Tetragonal Ag3BiSe4 from first principles

Ag3BiSe4 was built from Cu3BiSe4 (I-42m) by replacing Cu by Ag.

Structure relaxed by r2SCAN in the program VASP. Relaxed separately: PBEsol (VASP), the machine-learned potential PET-OMat-S and LDA (GPAW).

Computing times, on virtual CPUs of a shared Intel Xeon server
Method | k-points | One run
r2SCAN (VASP) | 9×9×9 | not given
PBEsol (VASP) | 9×9×9 | not given
LDA (GPAW) | 9×9×9 | 2.2 min on 8 CPUs
r2SCAN+D3(BJ) (GPAW) | 9×9×9 | 7.1 min on 8 CPUs
HSE06 (VASP) | 5×5×5 | not given
PET-OMat-S | n/a | under 1 s on 1 CPU
One run is the wall time to compute the 8-atom cell from scratch, at fixed geometry with those k-points, plus any analysis of its bands, orbitals and charges, which differs between methods.

Optical values are for the mean permittivity over polarisations, from direct transitions, broadened by 0.1 eV or more, and lack excitons, local fields and phonons. They have a k-mesh of their own (14×14×14), which can leave them a few per cent off. Free electrons have Gaussian fillings of 0.2 eV here, and an assumed damping of 0.1 eV. In tests on known metals, the reflectance of orange or red light was typically 5 points off, but up to 30 in coloured ones such as copper and gold. In tests on known crystals, the index and extinction at 193 nm were typically 0.1 off, and at times 0.6. The density of states is a broadened average over interpolated bands, and can be 20% or more from the value at the Fermi level itself.

The crystal is tetragonal (I-42m). Its primitive cell in POSCAR format:
Ag3BiSe4
1.0
-3.0525 3.0525 6.0688
3.0525 -3.0525 6.0688
3.0525 3.0525 -6.0688
Ag Se Bi
3 4 1
Direct
0.5 0.5 0
0.25 0.75 0.5
0.75 0.25 0.5
0.1274 0.6144 0
0.3856 0.3856 0.513
0.6144 0.1274 0
0.8726 0.8726 0.487
0 0 0

At 0 K, PET-OMat-S finds no imaginary vibration in a supercell of 64 atoms.

Property | Method and value
Formation energy (eV/atom) | r2SCAN gives −0.109, PBEsol gives −0.036, PET-OMat-S gives −0.091, LDA gives −0.010
Volume per atom (Å³) | r2SCAN gives 28.27, PBEsol gives 27.33, PET-OMat-S gives 29.15, LDA gives 26.36
Reflectance at 589 nm (%) | r2SCAN gives 20.4, PBEsol gives 29.8
Refractive index at 589 nm | r2SCAN gives 2.26, PBEsol gives 2.97
Extinction coefficient at 193 nm | r2SCAN gives 1.42, PBEsol gives 1.82
Bulk modulus (GPa) | PET-OMat-S gives 44
Density of states at E_F (states/eV per atom) | r2SCAN gives 0.51, PBEsol gives 0.57, LDA gives 0.53

It has no band gap in r2SCAN, and the states at the Fermi level are mainly Se p and Ag d.